Relaxed structures: VMoN2

Films of VMoN2 with (11-20) faces were cut to different thicknesses. Each has the bulk's composition, and bare surfaces. The in-plane lattice was held at the bulk's, and all atoms relaxed.

VMoN2 (P-6m2), relaxed in r2SCAN+D3(BJ)-ATM:
{"group": "P-6m2", "cell": {"a": 2.802, "c": 5.443}, "sites": [["Mo", "1b", 0, 0, 0.5], ["N", "2h", "1/3", "2/3", 0.241], ["V", "1a", 0, 0, 0]]}

The (11-20) surface of VMoN2 (P-6m2), 4.2 Å film, relaxed in r2SCAN:
12
Lattice="5.4495 0 0 0 4.8638 0 0 0 15.7916" pbc="T T F"
Mo 2.725 0.731 6.609
N 1.34 4.12 6.584
N 4.109 4.12 6.584
V 0 0.656 6.692
N 1.305 1.68 7.896
N 4.144 1.68 7.896
V 0 3.318 7.896
Mo 2.725 3.252 7.896
V 0 0.656 9.099
Mo 2.725 0.731 9.182
N 1.34 4.12 9.208
N 4.109 4.12 9.208

The (11-20) surface of VMoN2 (P-6m2), 4.2 Å film, relaxed in PBEsol:
12
Lattice="5.4228 0 0 0 4.8335 0 0 0 15.7916" pbc="T T F"
Mo 2.711 0.723 6.615
N 1.332 4.095 6.593
N 4.09 4.095 6.593
V 0 0.663 6.696
N 1.303 1.663 7.896
N 4.12 1.663 7.896
Mo 2.711 3.228 7.896
V 0 3.295 7.896
V 0 0.663 9.096
Mo 2.711 0.723 9.177
N 1.332 4.095 9.199
N 4.09 4.095 9.199

The (11-20) surface of VMoN2 (P-6m2), 4.2 Å film, relaxed in r2SCAN+D3(BJ)-ATM:
12
Lattice="5.4459 0 0 0 4.8527 0 0 0 15.7916" pbc="T T F"
Mo 2.723 0.731 6.609
N 1.339 4.109 6.583
N 4.107 4.109 6.583
V 0 0.656 6.692
N 1.304 1.676 7.896
N 4.142 1.676 7.896
Mo 2.723 3.244 7.896
V 0 3.31 7.896
V 0 0.656 9.1
Mo 2.723 0.731 9.183
N 1.339 4.109 9.208
N 4.107 4.109 9.208

The (11-20) surface of VMoN2 (P-6m2), 5.6 Å film, relaxed in r2SCAN:
16
Lattice="5.4495 0 0 0 4.8638 0 0 0 17.1873" pbc="T T F"
Mo 2.725 0.717 6.607
N 1.327 4.142 6.583
N 4.122 4.142 6.583
V 0 0.662 6.666
Mo 2.725 3.242 7.836
N 1.314 1.643 7.867
N 4.135 1.643 7.867
V 0 3.263 7.88
V 0 0.831 9.307
N 1.314 4.075 9.32
N 4.135 4.075 9.32
Mo 2.725 0.81 9.351
V 0 3.094 10.521
N 1.327 1.711 10.604
N 4.122 1.711 10.604
Mo 2.725 3.149 10.581

The (11-20) surface of VMoN2 (P-6m2), 5.6 Å film, relaxed in PBEsol:
16
Lattice="5.4228 0 0 0 4.8335 0 0 0 17.1873" pbc="T T F"
Mo 2.711 0.715 6.621
N 1.319 4.116 6.595
N 4.104 4.116 6.595
V 0 0.671 6.678
Mo 2.711 3.219 7.84
N 1.308 1.628 7.883
N 4.115 1.628 7.883
V 0 3.242 7.878
V 0 0.825 9.309
Mo 2.711 0.802 9.348
N 1.308 4.044 9.305
N 4.115 4.044 9.305
V 0 3.088 10.51
N 1.319 1.699 10.593
N 4.104 1.699 10.593
Mo 2.711 3.132 10.566

The (11-20) surface of VMoN2 (P-6m2), 5.6 Å film, relaxed in r2SCAN+D3(BJ)-ATM:
16
Lattice="5.4459 0 0 0 4.8527 0 0 0 17.1873" pbc="T T F"
Mo 2.723 0.717 6.607
N 1.326 4.132 6.583
N 4.12 4.132 6.583
V 0 0.663 6.668
Mo 2.723 3.235 7.837
N 1.313 1.639 7.869
N 4.133 1.639 7.869
V 0 3.255 7.881
V 0 0.829 9.307
N 1.313 4.065 9.318
N 4.133 4.065 9.318
Mo 2.723 0.809 9.35
V 0 3.089 10.52
N 1.326 1.705 10.604
N 4.12 1.705 10.604
Mo 2.723 3.144 10.58

The (11-20) surface of VMoN2 (P-6m2), 7.0 Å film, relaxed in r2SCAN:
20
Lattice="5.4495 0 0 0 4.8638 0 0 0 18.5831" pbc="T T F"
Mo 2.725 0.718 6.572
N 1.334 4.145 6.58
N 4.116 4.145 6.58
V 0 0.668 6.65
Mo 2.725 3.234 7.847
N 1.325 1.638 7.882
N 4.125 1.638 7.882
V 0 3.259 7.871
V 0 0.819 9.292
Mo 2.725 0.828 9.292
N 1.325 4.05 9.292
N 4.124 4.05 9.292
N 1.325 1.638 10.701
N 4.125 1.638 10.701
Mo 2.725 3.234 10.736
V 0 3.259 10.712
V 0 0.668 11.933
Mo 2.725 0.718 12.012
N 1.334 4.145 12.004
N 4.116 4.145 12.004

The (11-20) surface of VMoN2 (P-6m2), 7.0 Å film, relaxed in PBEsol:
20
Lattice="5.4228 0 0 0 4.8335 0 0 0 18.5831" pbc="T T F"
Mo 2.711 0.717 6.59
N 1.325 4.118 6.599
N 4.098 4.118 6.599
V 0 0.673 6.664
N 1.314 1.626 7.894
N 4.109 1.626 7.894
V 0 3.239 7.877
Mo 2.711 3.215 7.857
V 0 0.812 9.292
Mo 2.711 0.817 9.292
N 1.315 4.022 9.292
N 4.107 4.022 9.292
N 1.314 1.626 10.689
N 4.109 1.626 10.689
V 0 3.239 10.706
Mo 2.711 3.215 10.726
V 0 0.673 11.919
Mo 2.711 0.717 11.993
N 1.325 4.118 11.984
N 4.098 4.118 11.984

The (11-20) surface of VMoN2 (P-6m2), 7.0 Å film, relaxed in r2SCAN+D3(BJ)-ATM:
20
Lattice="5.4459 0 0 0 4.8527 0 0 0 18.5831" pbc="T T F"
Mo 2.723 0.718 6.574
N 1.332 4.134 6.582
N 4.114 4.134 6.582
V 0 0.669 6.653
Mo 2.723 3.227 7.85
N 1.323 1.634 7.885
N 4.123 1.634 7.885
V 0 3.251 7.874
V 0 0.817 9.292
Mo 2.723 0.826 9.292
N 1.324 4.041 9.292
N 4.122 4.041 9.292
N 1.323 1.634 10.698
N 4.123 1.634 10.698
Mo 2.723 3.227 10.734
V 0 3.251 10.709
V 0 0.669 11.93
Mo 2.723 0.718 12.009
N 1.332 4.134 12.001
N 4.114 4.134 12.001

The (11-20) surface of VMoN2 (P-6m2), 8.4 Å film, relaxed in r2SCAN:
24
Lattice="5.4495 0 0 0 4.8638 0 0 0 19.9789" pbc="T T F"
Mo 2.725 0.718 6.583
N 1.331 4.145 6.569
N 4.119 4.145 6.569
V 0 0.668 6.653
Mo 2.725 3.235 7.82
N 1.319 1.64 7.881
N 4.13 1.64 7.881
V 0 3.257 7.865
V 0 0.814 9.296
Mo 2.725 0.818 9.307
N 1.322 4.052 9.291
N 4.127 4.052 9.291
N 1.322 1.621 10.687
N 4.127 1.621 10.687
V 0 3.246 10.683
Mo 2.725 3.25 10.672
V 0 0.825 12.114
N 1.319 4.072 12.098
N 4.13 4.072 12.098
Mo 2.725 0.803 12.159
V 0 3.1 13.326
N 1.331 1.713 13.41
N 4.119 1.713 13.41
Mo 2.725 3.15 13.396

The (11-20) surface of VMoN2 (P-6m2), 8.4 Å film, relaxed in PBEsol:
24
Lattice="5.4228 0 0 0 4.8335 0 0 0 19.9789" pbc="T T F"
Mo 2.711 0.717 6.608
N 1.322 4.118 6.594
N 4.1 4.118 6.594
V 0 0.672 6.676
Mo 2.711 3.215 7.837
N 1.309 1.629 7.899
N 4.114 1.629 7.899
V 0 3.239 7.876
V 0 0.807 9.301
Mo 2.711 0.808 9.31
N 1.312 4.024 9.294
N 4.111 4.024 9.294
N 1.312 1.607 10.685
N 4.111 1.607 10.685
V 0 3.223 10.678
Mo 2.711 3.225 10.669
V 0 0.822 12.103
Mo 2.711 0.799 12.142
N 1.309 4.046 12.08
N 4.114 4.046 12.08
V 0 3.089 13.303
N 1.322 1.702 13.385
N 4.1 1.702 13.385
Mo 2.711 3.134 13.371

The (11-20) surface of VMoN2 (P-6m2), 8.4 Å film, relaxed in r2SCAN+D3(BJ)-ATM:
24
Lattice="5.4459 0 0 0 4.8527 0 0 0 19.9789" pbc="T T F"
Mo 2.723 0.719 6.587
N 1.33 4.134 6.574
N 4.116 4.134 6.574
V 0 0.668 6.658
Mo 2.723 3.228 7.825
N 1.318 1.636 7.886
N 4.128 1.636 7.886
V 0 3.249 7.87
V 0 0.812 9.298
Mo 2.723 0.816 9.308
N 1.321 4.043 9.293
N 4.125 4.043 9.293
N 1.321 1.617 10.686
N 4.125 1.617 10.686
V 0 3.238 10.681
Mo 2.723 3.242 10.67
V 0 0.823 12.109
N 1.318 4.062 12.093
N 4.128 4.062 12.093
Mo 2.723 0.801 12.154
V 0 3.094 13.321
N 1.33 1.708 13.405
N 4.116 1.708 13.405
Mo 2.723 3.145 13.392
